Relaxed structures: Ba4Mg3Ag

In Ba4Mg3Ag, one Mg atom in 12 (14-fold site) was replaced by In, Au or Pb. All runs used one cell of 32 atoms, in which the atoms and the lattice relaxed.

Ba4Mg3Ag (P4/mmm), relaxed in r2SCAN:
{"group": "P4/mmm", "cell": {"a": 4.239, "c": 17.731}, "sites": [["Ag", "1d", 0.5, 0.5, 0.5], ["Ba", "2g", 0, 0, 0.1283], ["Ba", "2g", 0, 0, 0.3888], ["Mg", "1c", 0.5, 0.5, 0], ["Mg", "2h", 0.5, 0.5, 0.2572]]}

Ba4Mg3Ag (P4/mmm), relaxed in PBEsol:
{"group": "P4/mmm", "cell": {"a": 4.144, "c": 17.361}, "sites": [["Ag", "1d", 0.5, 0.5, 0.5], ["Ba", "2g", 0, 0, 0.1283], ["Ba", "2g", 0, 0, 0.3899], ["Mg", "1c", 0.5, 0.5, 0], ["Mg", "2h", 0.5, 0.5, 0.2573]]}

Ba4Mg3Ag (P4/mmm), relaxed in HSE06:
{"group": "P4/mmm", "cell": {"a": 4.273, "c": 17.725}, "sites": [["Ag", "1d", 0.5, 0.5, 0.5], ["Ba", "2g", 0, 0, 0.1277], ["Ba", "2g", 0, 0, 0.386], ["Mg", "1c", 0.5, 0.5, 0], ["Mg", "2h", 0.5, 0.5, 0.2554]]}

In substituting for Mg (14-fold site) in Ba4Mg3Ag (P4/mmm), 1 in 12, relaxed in r2SCAN:
{"group": "I4mm", "cell": {"a": 8.485, "c": 35.147}, "sites": [["Ag", "2a", 0, 0, 0.5018], ["Ag", "2a", 0, 0, 0.9985], ["Ag", "4b", 0, 0.5, 0.4987], ["Ba", "8c", 0.2442, 0.2442, 0.316], ["Ba", "8c", 0.2448, 0.2448, 0.4426], ["Ba", "8c", 0.2487, 0.2487, 0.0551], ["Ba", "8c", 0.2488, 0.2488, 0.6862], ["In", "2a", 0, 0, 0.379], ["Mg", "2a", 0, 0, 0.1227], ["Mg", "2a", 0, 0, 0.2481], ["Mg", "2a", 0, 0, 0.6205], ["Mg", "2a", 0, 0, 0.7525], ["Mg", "2a", 0, 0, 0.878], ["Mg", "4b", 0, 0.5, 0.1214], ["Mg", "4b", 0, 0.5, 0.2511], ["Mg", "4b", 0, 0.5, 0.3785]]}

In substituting for Mg (14-fold site) in Ba4Mg3Ag (P4/mmm), 1 in 12, relaxed in PBEsol:
{"group": "I4mm", "cell": {"a": 8.3, "c": 34.382}, "sites": [["Ag", "2a", 0, 0, 0.5016], ["Ag", "2a", 0, 0, 0.9985], ["Ag", "4b", 0, 0.5, 0.4989], ["Ba", "8c", 0.2444, 0.2444, 0.316], ["Ba", "8c", 0.2451, 0.2451, 0.4432], ["Ba", "8c", 0.2486, 0.2486, 0.0546], ["Ba", "8c", 0.2488, 0.2488, 0.6862], ["In", "2a", 0, 0, 0.3789], ["Mg", "2a", 0, 0, 0.1226], ["Mg", "2a", 0, 0, 0.2483], ["Mg", "2a", 0, 0, 0.6203], ["Mg", "2a", 0, 0, 0.7524], ["Mg", "2a", 0, 0, 0.8782], ["Mg", "4b", 0, 0.5, 0.1213], ["Mg", "4b", 0, 0.5, 0.251], ["Mg", "4b", 0, 0.5, 0.3786]]}

In substituting for Mg (14-fold site) in Ba4Mg3Ag (P4/mmm), 1 in 12, relaxed in HSE06:
{"group": "I4mm", "cell": {"a": 8.558, "c": 35.111}, "sites": [["Ag", "2a", 0, 0, 0.5012], ["Ag", "2a", 0, 0, 0.999], ["Ag", "4b", 0, 0.5, 0.4986], ["Ba", "8c", 0.2442, 0.2442, 0.3157], ["Ba", "8c", 0.2446, 0.2446, 0.441], ["Ba", "8c", 0.249, 0.249, 0.0565], ["Ba", "8c", 0.2495, 0.2495, 0.6866], ["In", "2a", 0, 0, 0.3782], ["Mg", "2a", 0, 0, 0.1235], ["Mg", "2a", 0, 0, 0.2484], ["Mg", "2a", 0, 0, 0.6219], ["Mg", "2a", 0, 0, 0.7522], ["Mg", "2a", 0, 0, 0.8768], ["Mg", "4b", 0, 0.5, 0.1224], ["Mg", "4b", 0, 0.5, 0.2511], ["Mg", "4b", 0, 0.5, 0.3775]]}

Au substituting for Mg (14-fold site) in Ba4Mg3Ag (P4/mmm), 1 in 12, relaxed in r2SCAN:
{"group": "I4mm", "cell": {"a": 8.465, "c": 34.817}, "sites": [["Ag", "2a", 0, 0, 0.5054], ["Ag", "2a", 0, 0, 0.9926], ["Ag", "4b", 0, 0.5, 0.4967], ["Au", "2a", 0, 0, 0.3793], ["Ba", "8c", 0.2382, 0.2382, 0.3181], ["Ba", "8c", 0.2394, 0.2394, 0.4408], ["Ba", "8c", 0.2454, 0.2454, 0.6866], ["Ba", "8c", 0.2461, 0.2461, 0.0544], ["Mg", "2a", 0, 0, 0.1251], ["Mg", "2a", 0, 0, 0.2458], ["Mg", "2a", 0, 0, 0.6174], ["Mg", "2a", 0, 0, 0.7569], ["Mg", "2a", 0, 0, 0.8784], ["Mg", "4b", 0, 0.5, 0.1214], ["Mg", "4b", 0, 0.5, 0.2527], ["Mg", "4b", 0, 0.5, 0.3788]]}

Au substituting for Mg (14-fold site) in Ba4Mg3Ag (P4/mmm), 1 in 12, relaxed in PBEsol:
{"group": "I4mm", "cell": {"a": 8.288, "c": 33.973}, "sites": [["Ag", "2a", 0, 0, 0.5063], ["Ag", "2a", 0, 0, 0.9913], ["Ag", "4b", 0, 0.5, 0.4968], ["Au", "2a", 0, 0, 0.3786], ["Ba", "8c", 0.2376, 0.2376, 0.4414], ["Ba", "8c", 0.2379, 0.2379, 0.3183], ["Ba", "8c", 0.2446, 0.2446, 0.0537], ["Ba", "8c", 0.2451, 0.2451, 0.6865], ["Mg", "2a", 0, 0, 0.1252], ["Mg", "2a", 0, 0, 0.2462], ["Mg", "2a", 0, 0, 0.6167], ["Mg", "2a", 0, 0, 0.7566], ["Mg", "2a", 0, 0, 0.8798], ["Mg", "4b", 0, 0.5, 0.1212], ["Mg", "4b", 0, 0.5, 0.2526], ["Mg", "4b", 0, 0.5, 0.3792]]}

Au substituting for Mg (14-fold site) in Ba4Mg3Ag (P4/mmm), 1 in 12, relaxed in HSE06:
{"group": "I4mm", "cell": {"a": 8.53, "c": 34.945}, "sites": [["Ag", "2a", 0, 0, 0.5045], ["Ag", "2a", 0, 0, 0.994], ["Ag", "4b", 0, 0.5, 0.4972], ["Au", "2a", 0, 0, 0.3784], ["Ba", "8c", 0.2399, 0.2399, 0.3172], ["Ba", "8c", 0.2407, 0.2407, 0.4398], ["Ba", "8c", 0.2465, 0.2465, 0.6868], ["Ba", "8c", 0.2473, 0.2473, 0.0561], ["Mg", "2a", 0, 0, 0.1258], ["Mg", "2a", 0, 0, 0.2458], ["Mg", "2a", 0, 0, 0.6191], ["Mg", "2a", 0, 0, 0.756], ["Mg", "2a", 0, 0, 0.8771], ["Mg", "4b", 0, 0.5, 0.1224], ["Mg", "4b", 0, 0.5, 0.2524], ["Mg", "4b", 0, 0.5, 0.3778]]}

Pb substituting for Mg (14-fold site) in Ba4Mg3Ag (P4/mmm), 1 in 12, relaxed in r2SCAN:
{"group": "I4mm", "cell": {"a": 8.472, "c": 35.299}, "sites": [["Ag", "2a", 0, 0, 0.5038], ["Ag", "2a", 0, 0, 0.9983], ["Ag", "4b", 0, 0.5, 0.4991], ["Ba", "8c", 0.2439, 0.2439, 0.4429], ["Ba", "8c", 0.2442, 0.2442, 0.3157], ["Ba", "8c", 0.2483, 0.2483, 0.6862], ["Ba", "8c", 0.2484, 0.2484, 0.0551], ["Mg", "2a", 0, 0, 0.1233], ["Mg", "2a", 0, 0, 0.2464], ["Mg", "2a", 0, 0, 0.6201], ["Mg", "2a", 0, 0, 0.7526], ["Mg", "2a", 0, 0, 0.8779], ["Mg", "4b", 0, 0.5, 0.1214], ["Mg", "4b", 0, 0.5, 0.2506], ["Mg", "4b", 0, 0.5, 0.3784], ["Pb", "2a", 0, 0, 0.3789]]}

Pb substituting for Mg (14-fold site) in Ba4Mg3Ag (P4/mmm), 1 in 12, relaxed in PBEsol:
{"group": "I4mm", "cell": {"a": 8.288, "c": 34.533}, "sites": [["Ag", "2a", 0, 0, 0.5028], ["Ag", "2a", 0, 0, 0.9986], ["Ag", "4b", 0, 0.5, 0.4993], ["Ba", "8c", 0.2446, 0.2446, 0.4435], ["Ba", "8c", 0.2449, 0.2449, 0.3157], ["Ba", "8c", 0.2485, 0.2485, 0.0546], ["Ba", "8c", 0.2487, 0.2487, 0.6861], ["Mg", "2a", 0, 0, 0.1229], ["Mg", "2a", 0, 0, 0.2472], ["Mg", "2a", 0, 0, 0.6202], ["Mg", "2a", 0, 0, 0.7521], ["Mg", "2a", 0, 0, 0.8783], ["Mg", "4b", 0, 0.5, 0.1213], ["Mg", "4b", 0, 0.5, 0.2505], ["Mg", "4b", 0, 0.5, 0.3786], ["Pb", "2a", 0, 0, 0.3788]]}

Pb substituting for Mg (14-fold site) in Ba4Mg3Ag (P4/mmm), 1 in 12, relaxed in HSE06:
{"group": "I4mm", "cell": {"a": 8.538, "c": 35.322}, "sites": [["Ag", "2a", 0, 0, 0.5032], ["Ag", "2a", 0, 0, 0.9988], ["Ag", "4b", 0, 0.5, 0.499], ["Ba", "8c", 0.2436, 0.2436, 0.4414], ["Ba", "8c", 0.2442, 0.2442, 0.3154], ["Ba", "8c", 0.2487, 0.2487, 0.0565], ["Ba", "8c", 0.249, 0.249, 0.6866], ["Mg", "2a", 0, 0, 0.1241], ["Mg", "2a", 0, 0, 0.2464], ["Mg", "2a", 0, 0, 0.6215], ["Mg", "2a", 0, 0, 0.7526], ["Mg", "2a", 0, 0, 0.8766], ["Mg", "4b", 0, 0.5, 0.1225], ["Mg", "4b", 0, 0.5, 0.2506], ["Mg", "4b", 0, 0.5, 0.3775], ["Pb", "2a", 0, 0, 0.3782]]}
